Relaxed structures: VSnSe4

The amount of Br in VSnSe4 was varied, by putting it in place of one Se atom (next to 2 Sn and 1 V) in cells of 24, 12 and 6 atoms. In each cell the atoms and the lattice relaxed.

VSnSe4 (P2/m), spin-polarized, relaxed in rev-vdW-DF2 (VASP):
{"group": "P2/m", "cell": {"a": 5.776, "b": 3.569, "c": 6.727, "beta": 92.3}, "sites": [["Se", "2m", 0.2684, 0, 0.298], ["Se", "2n", 0.2547, 0.5, 0.8566], ["Sn", "1f", 0, 0.5, 0.5], ["V", "1a", 0, 0, 0]]}

VSnSe4 (P2/m), spin-polarized, relaxed in r2SCAN+rVV10 (VASP):
{"group": "P2/m", "cell": {"a": 5.93, "b": 3.605, "c": 6.591, "beta": 90.39}, "sites": [["Se", "2m", 0.2576, 0, 0.3102], ["Se", "2n", 0.2497, 0.5, 0.847], ["Sn", "1f", 0, 0.5, 0.5], ["V", "1a", 0, 0, 0]]}

Br substituting for Se (next to 2 Sn and 1 V) in VSnSe4 (P2/m), 6.25% Br, spin-polarized, relaxed in rev-vdW-DF2 (VASP) (doubtful):
24
Lattice="-5.7176 -0.0052 -6.5491 6.0527 0.0196 -6.8592 5.8698 -7.2525 -0.1476" pbc="T T T"
Se 4.647 -5.42 -12.501
Se 1.826 -3.521 -11.459
Se 1.809 -0.028 -11.421
Sn 6.192 -5.418 -10.135
Sn 0.104 -1.781 -10.059
Se 4.596 -3.579 -8.862
Se 4.506 -7.218 -8.775
Se 7.537 -5.359 -7.761
Se 1.582 -5.395 -7.653
Se 1.67 -1.795 -7.721
V 0.332 -0.111 -6.858
V 5.891 -3.681 -6.768
V -0.045 -3.813 -6.61
V -5.611 -0.074 -6.523
Se 4.529 -5.376 -5.861
Se 4.513 -1.724 -5.9
Se -1.279 -1.771 -5.733
Se 1.695 -3.697 -4.785
Se 1.663 0.005 -4.729
Sn 6.1 -5.333 -3.577
Sn 0.209 -1.895 -3.454
Se 4.384 -3.661 -2.124
Br -1.554 -0.007 -2.019
Se 1.469 -1.75 -1.007

Br substituting for Se (next to 2 Sn and 1 V) in VSnSe4 (P2/m), 25% Br, spin-polarized, relaxed in rev-vdW-DF2 (VASP):
6
Lattice="0 -3.6151 0 -5.88 0 0.2585 0.2794 0 -6.8775" pbc="T T T"
V -5.553 0 -6.524
Se -1.231 -1.808 -5.858
Se -4.059 0 -4.636
Sn -5.637 -1.808 -3.3
Br -1.567 0 -1.997
Se -4.496 -1.808 -0.721

Br substituting for Se (next to 2 Sn and 1 V) in VSnSe4 (P2/m), 25% Br, spin-polarized, relaxed in r2SCAN+rVV10 (VASP) (doubtful):
6
Lattice="0 -3.7423 0 -6.2055 0 0.1014 0.126 0 -6.5402" pbc="T T T"
V 0.046 0 -6.501
Se -1.375 -1.871 -5.407
Se -4.485 0 -4.411
Sn -5.917 -1.871 -3.287
Br -1.599 0 -2.066
Se -4.845 -1.871 -0.915
